Relaxed structures: Ta2NbC3

One point defect at a time was put into Ta2NbC3: C vacancy (site 3 of 3); Nb vacancy. The perfect cell has 48 atoms. Its lattice was held, and the atoms relaxed.

Ta2NbC3 (P-3m1), relaxed in r2SCAN:
{"group": "P-3m1", "cell": {"a": 3.159, "c": 15.495}, "sites": [["C", "2c", 0, 0, 0.2481], ["C", "2d", "1/3", "2/3", 0.4181], ["C", "2d", "1/3", "2/3", 0.9168], ["Nb", "2d", "1/3", "2/3", 0.6673], ["Ta", "1a", 0, 0, 0], ["Ta", "1b", 0, 0, 0.5], ["Ta", "2d", "1/3", "2/3", 0.1669]]}

Ta2NbC3 (P-3m1), relaxed in PBEsol:
{"group": "P-3m1", "cell": {"a": 3.141, "c": 15.405}, "sites": [["C", "2c", 0, 0, 0.2487], ["C", "2d", "1/3", "2/3", 0.4178], ["C", "2d", "1/3", "2/3", 0.9167], ["Nb", "2d", "1/3", "2/3", 0.6671], ["Ta", "1a", 0, 0, 0], ["Ta", "1b", 0, 0, 0.5], ["Ta", "2d", "1/3", "2/3", 0.1669]]}

Ta2NbC3 (P-3m1), relaxed in r2SCAN+SOC:
{"group": "P-3m1", "cell": {"a": 3.158, "c": 15.491}, "sites": [["C", "2c", 0, 0, 0.248], ["C", "2d", "1/3", "2/3", 0.4182], ["C", "2d", "1/3", "2/3", 0.9168], ["Nb", "2d", "1/3", "2/3", 0.6673], ["Ta", "1a", 0, 0, 0], ["Ta", "1b", 0, 0, 0.5], ["Ta", "2d", "1/3", "2/3", 0.1668]]}

A neutral C vacancy (site 3 of 3) in Ta2NbC3 (P-3m1), 48-atom cell, relaxed in r2SCAN:
{"group": "P3m1", "cell": {"a": 6.317, "c": 15.495}, "sites": [["C", "1a", 0, 0, 0.0834], ["C", "1b", "1/3", "2/3", 0.4208], ["C", "1b", "1/3", "2/3", 0.9159], ["C", "1c", "2/3", "1/3", 0.2489], ["C", "1c", "2/3", "1/3", 0.7491], ["C", "3d", 0.0001, 0.5, 0.0832], ["C", "3d", 0.0002, 0.5001, 0.582], ["C", "3d", 0.1666, 0.3332, 0.751], ["C", "3d", 0.1666, 0.3332, 0.2487], ["C", "3d", 0.333, 0.1665, 0.9164], ["C", "3d", 0.333, 0.1665, 0.4188], ["Nb", "1a", 0, 0, 0.3332], ["Nb", "1b", "1/3", "2/3", 0.6654], ["Nb", "3d", 0.3414, 0.1707, 0.6691], ["Nb", "3d", 0.502, 0.004, 0.3344], ["Ta", "1a", 0, 0, 0.8321], ["Ta", "1b", "1/3", "2/3", 0.1669], ["Ta", "1c", "2/3", "1/3", 0.0001], ["Ta", "1c", "2/3", "1/3", 0.5019], ["Ta", "3d", 0.002, 0.501, 0.8321], ["Ta", "3d", 0.1663, 0.3327, 0.0009], ["Ta", "3d", 0.17, 0.34, 0.498], ["Ta", "3d", 0.333, 0.1665, 0.1656]]}

A neutral C vacancy (site 3 of 3) in Ta2NbC3 (P-3m1), 48-atom cell, relaxed in PBEsol:
{"group": "P3m1", "cell": {"a": 6.281, "c": 15.405}, "sites": [["C", "1a", 0, 0, 0.0834], ["C", "1b", "1/3", "2/3", 0.4204], ["C", "1b", "1/3", "2/3", 0.9158], ["C", "1c", "2/3", "1/3", 0.2494], ["C", "1c", "2/3", "1/3", 0.7488], ["C", "3d", 0, 0.5, 0.0833], ["C", "3d", 0.0002, 0.5001, 0.5822], ["C", "3d", 0.1665, 0.333, 0.7504], ["C", "3d", 0.1666, 0.3331, 0.2492], ["C", "3d", 0.333, 0.1665, 0.9163], ["C", "3d", 0.333, 0.1665, 0.4186], ["Nb", "1a", 0, 0, 0.3337], ["Nb", "1b", "1/3", "2/3", 0.6654], ["Nb", "3d", 0.3418, 0.1709, 0.6689], ["Nb", "3d", 0.5015, 0.0031, 0.3343], ["Ta", "1a", 0, 0, 0.8319], ["Ta", "1b", "1/3", "2/3", 0.1668], ["Ta", "1c", "2/3", "1/3", 0.0001], ["Ta", "1c", "2/3", "1/3", 0.5016], ["Ta", "3d", 0.0017, 0.5008, 0.8321], ["Ta", "3d", 0.1663, 0.3326, 0.0008], ["Ta", "3d", 0.1701, 0.3401, 0.4981], ["Ta", "3d", 0.3328, 0.1664, 0.1659]]}

A neutral C vacancy (site 3 of 3) in Ta2NbC3 (P-3m1), 48-atom cell, relaxed in r2SCAN+SOC:
{"group": "P3m1", "cell": {"a": 6.316, "c": 15.491}, "sites": [["C", "1a", 0, 0, 0.0834], ["C", "1b", "1/3", "2/3", 0.4208], ["C", "1b", "1/3", "2/3", 0.9159], ["C", "1c", "2/3", "1/3", 0.2489], ["C", "1c", "2/3", "1/3", 0.7492], ["C", "3d", 0.0001, 0.5, 0.0832], ["C", "3d", 0.0002, 0.5001, 0.5819], ["C", "3d", 0.1666, 0.3331, 0.7511], ["C", "3d", 0.1666, 0.3332, 0.2486], ["C", "3d", 0.333, 0.1665, 0.4188], ["C", "3d", 0.333, 0.1665, 0.9164], ["Nb", "1a", 0, 0, 0.333], ["Nb", "1b", "1/3", "2/3", 0.6654], ["Nb", "3d", 0.3413, 0.1707, 0.6691], ["Nb", "3d", 0.502, 0.004, 0.3344], ["Ta", "1a", 0, 0, 0.8322], ["Ta", "1b", "1/3", "2/3", 0.1669], ["Ta", "1c", "2/3", "1/3", 0], ["Ta", "1c", "2/3", "1/3", 0.5019], ["Ta", "3d", 0.002, 0.501, 0.8321], ["Ta", "3d", 0.1663, 0.3327, 0.001], ["Ta", "3d", 0.17, 0.3399, 0.498], ["Ta", "3d", 0.333, 0.1665, 0.1656]]}

A neutral Nb vacancy in Ta2NbC3 (P-3m1), 48-atom cell, relaxed in r2SCAN:
{"group": "P3m1", "cell": {"a": 6.317, "c": 15.495}, "sites": [["C", "1a", 0, 0, 0.0842], ["C", "1a", 0, 0, 0.5808], ["C", "1b", "1/3", "2/3", 0.4171], ["C", "1b", "1/3", "2/3", 0.9173], ["C", "1c", "2/3", "1/3", 0.249], ["C", "1c", "2/3", "1/3", 0.7514], ["C", "3d", 0.0022, 0.5011, 0.5816], ["C", "3d", 0.1675, 0.3349, 0.7518], ["C", "3d", 0.17, 0.3401, 0.2471], ["C", "3d", 0.3347, 0.1673, 0.9169], ["C", "3d", 0.3407, 0.1703, 0.4191], ["C", "3d", 0.501, 0.002, 0.0838], ["Nb", "1b", "1/3", "2/3", 0.6633], ["Nb", "3d", 0.3302, 0.1651, 0.6678], ["Nb", "3d", 0.5, 0.0001, 0.333], ["Ta", "1a", 0, 0, 0.8333], ["Ta", "1b", "1/3", "2/3", 0.1612], ["Ta", "1c", "2/3", "1/3", 0.0033], ["Ta", "1c", "2/3", "1/3", 0.5054], ["Ta", "3d", 0.0007, 0.5004, 0.8332], ["Ta", "3d", 0.163, 0.326, 0.4952], ["Ta", "3d", 0.1658, 0.3317, 0.9994], ["Ta", "3d", 0.326, 0.163, 0.1714]]}

A neutral Nb vacancy in Ta2NbC3 (P-3m1), 48-atom cell, relaxed in PBEsol:
{"group": "P3m1", "cell": {"a": 6.281, "c": 15.405}, "sites": [["C", "1a", 0, 0, 0.0843], ["C", "1a", 0, 0, 0.5812], ["C", "1b", "1/3", "2/3", 0.4169], ["C", "1b", "1/3", "2/3", 0.9171], ["C", "1c", "2/3", "1/3", 0.2495], ["C", "1c", "2/3", "1/3", 0.7509], ["C", "3d", 0.0017, 0.5008, 0.5817], ["C", "3d", 0.1674, 0.3347, 0.7512], ["C", "3d", 0.1692, 0.3384, 0.2482], ["C", "3d", 0.3346, 0.1673, 0.9168], ["C", "3d", 0.339, 0.1695, 0.4183], ["C", "3d", 0.5008, 0.0015, 0.084], ["Nb", "1b", "1/3", "2/3", 0.664], ["Nb", "3d", 0.3312, 0.1656, 0.6672], ["Nb", "3d", 0.5, 0, 0.3331], ["Ta", "1a", 0, 0, 0.8332], ["Ta", "1b", "1/3", "2/3", 0.1625], ["Ta", "1c", "2/3", "1/3", 0.0028], ["Ta", "1c", "2/3", "1/3", 0.5041], ["Ta", "3d", 0.0003, 0.5001, 0.8332], ["Ta", "3d", 0.1636, 0.3271, 0.4959], ["Ta", "3d", 0.166, 0.3319, 0.9998], ["Ta", "3d", 0.327, 0.1635, 0.1709]]}

A neutral Nb vacancy in Ta2NbC3 (P-3m1), 48-atom cell, relaxed in r2SCAN+SOC:
{"group": "P3m1", "cell": {"a": 6.316, "c": 15.491}, "sites": [["C", "1a", 0, 0, 0.0841], ["C", "1a", 0, 0, 0.5807], ["C", "1b", "1/3", "2/3", 0.4172], ["C", "1b", "1/3", "2/3", 0.9173], ["C", "1c", "2/3", "1/3", 0.2489], ["C", "1c", "2/3", "1/3", 0.7515], ["C", "3d", 0.0021, 0.5011, 0.5815], ["C", "3d", 0.1675, 0.3349, 0.7518], ["C", "3d", 0.17, 0.34, 0.2471], ["C", "3d", 0.3347, 0.1674, 0.9169], ["C", "3d", 0.3406, 0.1703, 0.4192], ["C", "3d", 0.501, 0.002, 0.0838], ["Nb", "1b", "1/3", "2/3", 0.6633], ["Nb", "3d", 0.33, 0.165, 0.6678], ["Nb", "3d", 0.5, 0.0001, 0.333], ["Ta", "1a", 0, 0, 0.8333], ["Ta", "1b", "1/3", "2/3", 0.1611], ["Ta", "1c", "2/3", "1/3", 0.0033], ["Ta", "1c", "2/3", "1/3", 0.5054], ["Ta", "3d", 0.0008, 0.5004, 0.8332], ["Ta", "3d", 0.163, 0.3259, 0.4951], ["Ta", "3d", 0.1659, 0.3317, 0.9994], ["Ta", "3d", 0.326, 0.163, 0.1714]]}
